Relaxed structures: WB

In WB, one B atom in 14 was replaced by F, S or Cl. All runs used one cell of 28 atoms, in which the atoms and the lattice relaxed.

WB (C2/c), relaxed in r2SCAN:
{"group": "C2/c", "cell": {"a": 3.163, "b": 8.455, "c": 3.095, "beta": 90.03}, "sites": [["B", "4e", 0, 0.4387, 0.75], ["W", "4e", 0, 0.1447, 0.75]]}

WB (C2/c), relaxed in PBEsol:
{"group": "C2/c", "cell": {"a": 3.154, "b": 8.441, "c": 3.084, "beta": 90.02}, "sites": [["B", "4e", 0, 0.4387, 0.75], ["W", "4e", 0, 0.1449, 0.75]]}

WB (C2/c), relaxed in HSE06:
{"group": "C2/c", "cell": {"a": 3.155, "b": 8.421, "c": 3.093, "beta": 90.03}, "sites": [["B", "4e", 0, 0.4386, 0.75], ["W", "4e", 0, 0.1445, 0.75]]}

WB (C2/c), relaxed in HSEsol:
{"group": "C2/c", "cell": {"a": 3.139, "b": 8.39, "c": 3.078, "beta": 90.02}, "sites": [["B", "4e", 0, 0.4385, 0.75], ["W", "4e", 0, 0.1446, 0.75]]}

F substituting for B in WB (C2/c), 1 in 14, relaxed in r2SCAN:
28
Lattice="6.3308 0 3.1242 4.7494 -4.2674 -3.1269 4.7494 4.2674 -3.1269" pbc="T T T"
W 6.332 -1.231 -3.977
B 7.921 0.54 -3.913
B 11.073 0.622 -3.86
W 9.406 -1.19 -3.803
B 4.776 -0.565 -2.369
B 11.066 -0.47 -2.375
W 4.774 -3.005 -2.35
W 7.89 -3.005 -2.342
B 7.889 -0.565 -2.323
B 14.328 -0.49 -2.341
W 6.332 1.01 -2.346
W 9.455 1.286 -2.326
W 12.685 1.304 -2.314
F 6.332 2.993 -2.346
W 3.258 -1.19 -0.889
W 10.992 3.106 -0.917
B 9.498 -3.674 -0.784
W 9.498 -1.205 -0.784
B 4.743 0.54 -0.779
B 7.922 0.531 -0.761
B 11.073 0.531 -0.806
B 1.591 0.622 -0.832
W 6.332 -1.231 -0.715
W 8.004 3.106 -0.651
W 6.31 1.304 0.747
B 4.667 -0.49 0.774
B 7.929 -0.47 0.808
W 9.54 1.286 0.759

F substituting for B in WB (C2/c), 1 in 14, relaxed in PBEsol:
28
Lattice="6.3176 0 3.1098 4.7393 -4.258 -3.112 4.7393 4.258 -3.112" pbc="T T T"
W 6.32 -1.227 -3.954
B 7.905 0.537 -3.896
W 9.387 -1.195 -3.786
B 11.05 0.621 -3.841
B 4.766 -0.558 -2.358
B 11.043 -0.474 -2.365
W 4.766 -3 -2.34
W 7.871 -3 -2.329
B 7.872 -0.558 -2.312
B 14.292 -0.489 -2.33
W 6.319 1.031 -2.335
W 9.437 1.28 -2.319
W 12.656 1.299 -2.306
F 6.319 3.016 -2.335
W 3.25 -1.195 -0.883
W 10.969 3.092 -0.905
B 9.477 -3.669 -0.78
W 9.477 -1.205 -0.78
B 4.733 0.537 -0.773
B 7.904 0.528 -0.757
B 11.05 0.528 -0.802
B 1.587 0.621 -0.828
W 6.317 -1.227 -0.715
W 7.986 3.092 -0.654
W 6.299 1.299 0.747
B 4.663 -0.489 0.771
B 7.912 -0.474 0.805
W 9.518 1.28 0.759

F substituting for B in WB (C2/c), 1 in 14, relaxed in HSE06:
28
Lattice="6.3147 0 3.1267 4.7373 -4.2458 -3.1292 4.7373 4.2458 -3.1292" pbc="T T T"
W 6.315 -1.225 -3.986
B 7.902 0.537 -3.916
B 11.045 0.618 -3.862
W 9.386 -1.182 -3.805
B 4.767 -0.567 -2.369
B 11.035 -0.465 -2.372
W 4.759 -2.986 -2.348
W 7.873 -2.986 -2.347
B 7.865 -0.567 -2.326
B 14.297 -0.493 -2.345
W 6.316 1 -2.347
W 9.426 1.281 -2.326
W 12.657 1.301 -2.314
F 6.316 2.978 -2.347
W 3.246 -1.182 -0.89
W 10.966 3.091 -0.925
B 9.473 -3.656 -0.784
W 9.473 -1.202 -0.784
B 4.73 0.537 -0.779
B 7.902 0.531 -0.76
B 11.044 0.531 -0.808
B 1.587 0.618 -0.833
W 6.317 -1.225 -0.709
W 7.98 3.091 -0.643
W 6.289 1.301 0.745
B 4.65 -0.493 0.777
B 7.912 -0.465 0.804
W 9.521 1.281 0.758

S substituting for B in WB (C2/c), 1 in 14, relaxed in r2SCAN:
28
Lattice="6.3283 0 3.1999 4.763 -4.174 -3.234 4.763 4.174 -3.234" pbc="T T T"
W 6.37 -1.206 -4.14
B 7.949 0.533 -4.038
W 9.439 -1.204 -3.877
B 11.049 0.647 -3.826
W 4.854 -3.053 -2.463
B 4.833 -0.586 -2.469
W 7.836 -3.053 -2.405
B 7.857 -0.586 -2.399
B 11.055 -0.465 -2.382
B 14.36 -0.528 -2.443
W 6.345 1.144 -2.434
W 9.433 1.244 -2.372
W 12.72 1.234 -2.413
S 6.345 3.455 -2.434
W 3.251 -1.204 -0.991
B 1.641 0.647 -1.042
W 11.083 3.007 -1.03
B 9.509 -3.654 -0.834
W 9.509 -1.227 -0.834
B 4.741 0.533 -0.83
B 7.898 0.516 -0.831
B 11.12 0.516 -0.837
W 6.321 -1.206 -0.728
W 7.936 3.007 -0.638
B 7.964 -0.465 0.714
W 6.299 1.234 0.745
W 9.585 1.244 0.704
B 4.659 -0.528 0.775

S substituting for B in WB (C2/c), 1 in 14, relaxed in PBEsol:
28
Lattice="6.3064 0 3.1867 4.7476 -4.1647 -3.2229 4.7476 4.1647 -3.2229" pbc="T T T"
W 6.356 -1.203 -4.13
B 7.927 0.537 -4.029
W 9.414 -1.201 -3.868
B 11.007 0.646 -3.821
W 4.841 -3.04 -2.463
B 4.819 -0.586 -2.462
W 7.807 -3.04 -2.39
B 7.83 -0.586 -2.39
B 11.018 -0.463 -2.377
B 14.317 -0.529 -2.442
W 6.324 1.144 -2.426
W 9.397 1.24 -2.361
W 12.68 1.229 -2.414
S 6.324 3.451 -2.426
W 3.235 -1.201 -0.985
B 1.641 0.646 -1.031
W 11.051 2.994 -1.026
B 9.477 -3.648 -0.833
W 9.477 -1.225 -0.833
B 4.721 0.537 -0.823
B 7.868 0.516 -0.825
B 11.086 0.516 -0.84
W 6.292 -1.203 -0.722
W 7.903 2.994 -0.64
B 7.936 -0.463 0.711
W 6.275 1.229 0.748
W 9.558 1.24 0.695
B 4.638 -0.529 0.777

S substituting for B in WB (C2/c), 1 in 14, relaxed in HSE06:
28
Lattice="6.3095 0 3.1984 4.751 -4.155 -3.2368 4.751 4.155 -3.2368" pbc="T T T"
W 6.353 -1.198 -4.154
B 7.932 0.533 -4.041
W 9.415 -1.198 -3.879
B 11.017 0.646 -3.828
W 4.849 -3.046 -2.469
B 4.826 -0.592 -2.471
B 14.326 -0.529 -2.453
W 7.808 -3.046 -2.405
B 7.831 -0.592 -2.404
B 11.018 -0.46 -2.384
W 6.328 1.143 -2.437
W 9.407 1.243 -2.371
W 12.685 1.231 -2.415
S 6.328 3.44 -2.437
W 3.242 -1.198 -0.995
B 1.639 0.646 -1.047
W 11.061 2.993 -1.04
B 9.483 -3.637 -0.838
W 9.483 -1.223 -0.838
B 4.725 0.533 -0.833
B 7.875 0.516 -0.835
B 11.091 0.516 -0.841
W 6.304 -1.198 -0.72
W 7.906 2.993 -0.636
B 7.948 -0.46 0.708
W 6.282 1.231 0.739
W 9.56 1.243 0.695
B 4.641 -0.529 0.777

Cl substituting for B in WB (C2/c), 1 in 14, relaxed in r2SCAN:
28
Lattice="6.3533 0 3.1378 4.7696 -4.3278 -3.1471 4.7696 4.3278 -3.1471" pbc="T T T"
W 6.393 -1.243 -4.078
B 7.973 0.534 -3.944
B 11.112 0.732 -3.854
W 9.447 -1.224 -3.799
W 4.779 -3.02 -2.369
W 7.937 -3.02 -2.357
B 4.812 -0.608 -2.408
B 14.414 -0.467 -2.355
B 11.108 -0.448 -2.399
W 6.358 0.93 -2.363
W 12.742 1.313 -2.353
Cl 6.358 3.108 -2.363
B 7.904 -0.608 -2.317
W 9.493 1.269 -2.329
W 3.268 -1.224 -0.927
B 1.604 0.732 -0.872
W 11.017 3.131 -0.947
B 9.535 -3.74 -0.794
W 9.535 -1.236 -0.794
B 4.743 0.534 -0.781
B 7.945 0.5 -0.76
B 11.124 0.5 -0.828
W 6.323 -1.243 -0.647
W 8.052 3.131 -0.641
W 9.576 1.269 0.741
B 4.655 -0.467 0.768
B 7.961 -0.448 0.811
W 6.327 1.313 0.765

Cl substituting for B in WB (C2/c), 1 in 14, relaxed in PBEsol:
28
Lattice="6.3315 0 3.1261 4.7526 -4.3109 -3.1342 4.7526 4.3109 -3.1342" pbc="T T T"
W 6.369 -1.24 -4.054
B 7.943 0.533 -3.928
W 9.42 -1.222 -3.789
B 11.072 0.723 -3.838
W 4.764 -3.012 -2.36
B 4.796 -0.603 -2.395
B 11.069 -0.451 -2.385
W 6.335 0.955 -2.353
Cl 6.335 3.131 -2.353
W 7.907 -3.012 -2.345
B 7.875 -0.603 -2.31
B 14.357 -0.47 -2.346
W 9.459 1.264 -2.319
W 12.697 1.303 -2.344
W 3.251 -1.222 -0.917
B 1.599 0.723 -0.868
W 10.986 3.114 -0.936
B 9.501 -3.727 -0.79
W 9.501 -1.233 -0.79
B 4.728 0.533 -0.778
B 7.916 0.499 -0.758
B 11.087 0.499 -0.822
W 6.302 -1.24 -0.651
W 8.016 3.114 -0.644
W 9.544 1.264 0.74
B 4.645 -0.47 0.767
B 7.933 -0.451 0.806
W 6.305 1.303 0.764

Cl substituting for B in WB (C2/c), 1 in 14, relaxed in HSE06:
28
Lattice="6.3285 0 3.1341 4.7514 -4.3104 -3.1443 4.7514 4.3104 -3.1443" pbc="T T T"
W 6.369 -1.241 -4.084
B 7.945 0.531 -3.942
B 11.068 0.722 -3.854
W 9.425 -1.216 -3.798
W 4.758 -3.007 -2.363
W 7.909 -3.007 -2.358
B 4.794 -0.609 -2.402
B 14.36 -0.466 -2.357
B 11.063 -0.439 -2.39
W 6.334 0.919 -2.361
Cl 6.334 3.09 -2.361
B 7.873 -0.609 -2.319
W 9.455 1.268 -2.326
W 12.693 1.31 -2.349
W 3.242 -1.216 -0.924
B 1.599 0.722 -0.868
W 10.987 3.12 -0.947
B 9.498 -3.727 -0.794
W 9.498 -1.232 -0.794
B 4.722 0.531 -0.779
B 7.916 0.501 -0.76
B 11.08 0.501 -0.828
W 6.298 -1.241 -0.638
W 8.009 3.12 -0.64
W 9.541 1.268 0.739
B 4.635 -0.466 0.769
B 7.933 -0.439 0.802
W 6.303 1.31 0.762

Cl substituting for B in WB (C2/c), 1 in 14, relaxed in HSEsol:
28
Lattice="6.2944 0 3.1202 4.7259 -4.2905 -3.1306 4.7259 4.2905 -3.1306" pbc="T T T"
W 6.334 -1.237 -4.063
B 7.902 0.529 -3.924
W 9.382 -1.208 -3.785
B 11.009 0.714 -3.839
W 4.731 -2.993 -2.353
B 4.767 -0.605 -2.389
B 11.004 -0.439 -2.376
W 6.3 0.922 -2.351
Cl 6.3 3.082 -2.351
W 7.868 -2.993 -2.348
B 7.832 -0.605 -2.312
B 14.28 -0.467 -2.347
W 9.405 1.265 -2.316
W 12.624 1.301 -2.34
W 3.217 -1.208 -0.916
B 1.59 0.714 -0.862
W 10.934 3.105 -0.938
B 9.447 -3.71 -0.79
W 9.447 -1.225 -0.79
B 4.697 0.529 -0.777
B 7.873 0.502 -0.758
B 11.02 0.502 -0.823
W 6.265 -1.237 -0.638
W 7.959 3.105 -0.643
W 9.488 1.265 0.735
B 4.613 -0.467 0.766
B 7.889 -0.439 0.795
W 6.269 1.301 0.759
